Relaxed structures: Ti2Ni

In Ti2Ni, one Ni atom in 8 was replaced by Ge or As. All runs used one cell of 24 atoms, in which the atoms and the lattice relaxed.

Ti2Ni (Fd-3m), relaxed in HSE12s:
{"group": "Fd-3m", "origin": 2, "cell": {"a": 11.21}, "sites": [["Ni", "32e", 0.0306, 0.0306, 0.2194], ["Ti", "16c", 0, 0, 0], ["Ti", "48f", 0.0597, 0.375, 0.875]]}

Ge substituting for Ni in Ti2Ni (Fd-3m), 1 in 8, relaxed in r2SCAN:
{"group": "R3m", "cell": {"a": 7.906, "c": 19.915}, "sites": [["Ge", "3a", 0, 0, 0.1628], ["Ni", "3a", 0, 0, 0.6006], ["Ni", "9b", 0.0911, 0.5455, 0.1329], ["Ni", "9b", 0.2131, 0.4262, 0.9436], ["Ti", "3a", 0, 0, 0.3718], ["Ti", "9b", 0.0795, 0.5397, 0.48], ["Ti", "9b", 0.0855, 0.5428, 0.7271], ["Ti", "9b", 0.1791, 0.3583, 0.2104], ["Ti", "9b", 0.2081, 0.4161, 0.3572], ["Ti", "9b", 0.2094, 0.4189, 0.6038]]}

Ge substituting for Ni in Ti2Ni (Fd-3m), 1 in 8, relaxed in PBEsol:
{"group": "R3m", "cell": {"a": 7.839, "c": 19.786}, "sites": [["Ge", "3a", 0, 0, 0.1617], ["Ni", "3a", 0, 0, 0.5996], ["Ni", "9b", 0.0973, 0.5486, 0.1335], ["Ni", "9b", 0.2161, 0.4323, 0.9441], ["Ti", "3a", 0, 0, 0.3722], ["Ti", "9b", 0.078, 0.539, 0.48], ["Ti", "9b", 0.0848, 0.5424, 0.7263], ["Ti", "9b", 0.1775, 0.355, 0.2111], ["Ti", "9b", 0.2085, 0.417, 0.3576], ["Ti", "9b", 0.209, 0.4179, 0.603]]}

Ge substituting for Ni in Ti2Ni (Fd-3m), 1 in 8, relaxed in r2SCAN+rVV10:
{"group": "R3m", "cell": {"a": 7.884, "c": 19.864}, "sites": [["Ge", "3a", 0, 0, 0.1628], ["Ni", "3a", 0, 0, 0.6003], ["Ni", "9b", 0.0924, 0.5462, 0.133], ["Ni", "9b", 0.2136, 0.4272, 0.9437], ["Ti", "3a", 0, 0, 0.3718], ["Ti", "9b", 0.0793, 0.5397, 0.48], ["Ti", "9b", 0.0854, 0.5427, 0.727], ["Ti", "9b", 0.1789, 0.3579, 0.2105], ["Ti", "9b", 0.2082, 0.4165, 0.3572], ["Ti", "9b", 0.2093, 0.4186, 0.6036]]}

Ge substituting for Ni in Ti2Ni (Fd-3m), 1 in 8, relaxed in HSE06:
{"group": "R3m", "cell": {"a": 7.91, "c": 19.788}, "sites": [["Ge", "3a", 0, 0, 0.1644], ["Ni", "3a", 0, 0, 0.6006], ["Ni", "9b", 0.0855, 0.5427, 0.1324], ["Ni", "9b", 0.2096, 0.4191, 0.9426], ["Ti", "3a", 0, 0, 0.3712], ["Ti", "9b", 0.0812, 0.5406, 0.4797], ["Ti", "9b", 0.0884, 0.5442, 0.7283], ["Ti", "9b", 0.1804, 0.3607, 0.2095], ["Ti", "9b", 0.2083, 0.4166, 0.3575], ["Ti", "9b", 0.2103, 0.4207, 0.6047]]}

Ge substituting for Ni in Ti2Ni (Fd-3m), 1 in 8, relaxed in HSE12s:
{"group": "R3m", "cell": {"a": 7.902, "c": 19.727}, "sites": [["Ge", "3a", 0, 0, 0.165], ["Ni", "3a", 0, 0, 0.6007], ["Ni", "9b", 0.0857, 0.5428, 0.1323], ["Ni", "9b", 0.2092, 0.4183, 0.9423], ["Ti", "3a", 0, 0, 0.3707], ["Ti", "9b", 0.0817, 0.5408, 0.4797], ["Ti", "9b", 0.0887, 0.5444, 0.7285], ["Ti", "9b", 0.1808, 0.3616, 0.2093], ["Ti", "9b", 0.2084, 0.4169, 0.3577], ["Ti", "9b", 0.2105, 0.4209, 0.6049]]}

As substituting for Ni in Ti2Ni (Fd-3m), 1 in 8, relaxed in r2SCAN:
{"group": "R3m", "cell": {"a": 7.896, "c": 19.963}, "sites": [["As", "3a", 0, 0, 0.1546], ["Ni", "3a", 0, 0, 0.5968], ["Ni", "9b", 0.0921, 0.546, 0.1348], ["Ni", "9b", 0.2132, 0.4264, 0.9473], ["Ti", "3a", 0, 0, 0.3753], ["Ti", "9b", 0.0788, 0.5394, 0.4794], ["Ti", "9b", 0.0822, 0.5411, 0.7252], ["Ti", "9b", 0.1737, 0.3473, 0.2117], ["Ti", "9b", 0.2085, 0.417, 0.3567], ["Ti", "9b", 0.2087, 0.4174, 0.6026]]}

As substituting for Ni in Ti2Ni (Fd-3m), 1 in 8, relaxed in PBEsol:
{"group": "R3m", "cell": {"a": 7.822, "c": 19.853}, "sites": [["As", "3a", 0, 0, 0.154], ["Ni", "3a", 0, 0, 0.5956], ["Ni", "9b", 0.0981, 0.5491, 0.1355], ["Ni", "9b", 0.2159, 0.4317, 0.9475], ["Ti", "3a", 0, 0, 0.3756], ["Ti", "9b", 0.0772, 0.5386, 0.4796], ["Ti", "9b", 0.0822, 0.5411, 0.7246], ["Ti", "9b", 0.1722, 0.3443, 0.212], ["Ti", "9b", 0.2083, 0.4166, 0.602], ["Ti", "9b", 0.209, 0.418, 0.357]]}

As substituting for Ni in Ti2Ni (Fd-3m), 1 in 8, relaxed in r2SCAN+rVV10:
{"group": "R3m", "cell": {"a": 7.873, "c": 19.91}, "sites": [["As", "3a", 0, 0, 0.1549], ["Ni", "3a", 0, 0, 0.5968], ["Ni", "9b", 0.0932, 0.5466, 0.1349], ["Ni", "9b", 0.2137, 0.4275, 0.9471], ["Ti", "3a", 0, 0, 0.3752], ["Ti", "9b", 0.0787, 0.5394, 0.4794], ["Ti", "9b", 0.0824, 0.5412, 0.7252], ["Ti", "9b", 0.1737, 0.3474, 0.2117], ["Ti", "9b", 0.2086, 0.4171, 0.3567], ["Ti", "9b", 0.2087, 0.4174, 0.6026]]}

As substituting for Ni in Ti2Ni (Fd-3m), 1 in 8, relaxed in HSE06:
{"group": "R3m", "cell": {"a": 7.911, "c": 19.749}, "sites": [["As", "3a", 0, 0, 0.1583], ["Ni", "3a", 0, 0, 0.5981], ["Ni", "9b", 0.0852, 0.5426, 0.1337], ["Ni", "9b", 0.2098, 0.4196, 0.9447], ["Ti", "3a", 0, 0, 0.3741], ["Ti", "9b", 0.0791, 0.5396, 0.4787], ["Ti", "9b", 0.086, 0.543, 0.728], ["Ti", "9b", 0.1766, 0.3531, 0.2104], ["Ti", "9b", 0.2083, 0.4166, 0.3567], ["Ti", "9b", 0.21, 0.4201, 0.6042]]}

As substituting for Ni in Ti2Ni (Fd-3m), 1 in 8, relaxed in HSE12s:
{"group": "R3m", "cell": {"a": 7.903, "c": 19.689}, "sites": [["As", "3a", 0, 0, 0.159], ["Ni", "3a", 0, 0, 0.5983], ["Ni", "9b", 0.0854, 0.5427, 0.1335], ["Ni", "9b", 0.2095, 0.4191, 0.9443], ["Ti", "3a", 0, 0, 0.3737], ["Ti", "9b", 0.0795, 0.5397, 0.4788], ["Ti", "9b", 0.0864, 0.5432, 0.7282], ["Ti", "9b", 0.1772, 0.3544, 0.2102], ["Ti", "9b", 0.2084, 0.4169, 0.357], ["Ti", "9b", 0.2102, 0.4203, 0.6044]]}
